Relaxed structures: MnPdCu4

In MnPdCu4, one Mn atom in 4 was replaced by Mg or Re. All runs used one cell of 24 atoms, in which the atoms and the lattice relaxed.

MnPdCu4 (F-43m), spin-polarized, relaxed in r2SCAN+rVV10:
{"group": "F-43m", "cell": {"a": 6.725}, "sites": [["Cu", "16e", 0.125, 0.125, 0.375], ["Mn", "4a", 0, 0, 0], ["Pd", "4d", 0.25, 0.25, 0.75]]}

Mg substituting for Mn in MnPdCu4 (F-43m), 1 in 4, spin-polarized, relaxed in r2SCAN:
{"group": "P-43m", "cell": {"a": 6.77}, "sites": [["Cu", "4e", 0.3752, 0.3752, 0.3752], ["Cu", "12i", 0.1258, 0.1258, 0.3764], ["Mg", "1a", 0, 0, 0], ["Mn", "3c", 0, 0.5, 0.5], ["Pd", "4e", 0.2509, 0.2509, 0.7491]]}

Mg substituting for Mn in MnPdCu4 (F-43m), 1 in 4, spin-polarized, relaxed in PBEsol:
{"group": "P-43m", "cell": {"a": 6.717}, "sites": [["Cu", "4e", 0.3752, 0.3752, 0.3752], ["Cu", "12i", 0.1261, 0.1261, 0.377], ["Mg", "1a", 0, 0, 0], ["Mn", "3c", 0, 0.5, 0.5], ["Pd", "4e", 0.2517, 0.2517, 0.7483]]}

Mg substituting for Mn in MnPdCu4 (F-43m), 1 in 4, spin-polarized, relaxed in r2SCAN+rVV10:
{"group": "P-43m", "cell": {"a": 6.74}, "sites": [["Cu", "4e", 0.3752, 0.3752, 0.3752], ["Cu", "12i", 0.1258, 0.1258, 0.3764], ["Mg", "1a", 0, 0, 0], ["Mn", "3c", 0, 0.5, 0.5], ["Pd", "4e", 0.2509, 0.2509, 0.7491]]}

Re substituting for Mn in MnPdCu4 (F-43m), 1 in 4, spin-polarized, relaxed in r2SCAN:
{"group": "P-43m", "cell": {"a": 6.726}, "sites": [["Cu", "4e", 0.3752, 0.3752, 0.3752], ["Cu", "12i", 0.1243, 0.1243, 0.3733], ["Mn", "3c", 0, 0.5, 0.5], ["Pd", "4e", 0.2462, 0.2462, 0.7538], ["Re", "1a", 0, 0, 0]]}

Re substituting for Mn in MnPdCu4 (F-43m), 1 in 4, spin-polarized, relaxed in PBEsol:
{"group": "P-43m", "cell": {"a": 6.675}, "sites": [["Cu", "4e", 0.3752, 0.3752, 0.3752], ["Cu", "12i", 0.1247, 0.1247, 0.374], ["Mn", "3c", 0, 0.5, 0.5], ["Pd", "4e", 0.2469, 0.2469, 0.7531], ["Re", "1a", 0, 0, 0]]}

Re substituting for Mn in MnPdCu4 (F-43m), 1 in 4, spin-polarized, relaxed in r2SCAN+rVV10:
{"group": "P-43m", "cell": {"a": 6.697}, "sites": [["Cu", "4e", 0.3752, 0.3752, 0.3752], ["Cu", "12i", 0.1244, 0.1244, 0.3735], ["Mn", "3c", 0, 0.5, 0.5], ["Pd", "4e", 0.2465, 0.2465, 0.7535], ["Re", "1a", 0, 0, 0]]}
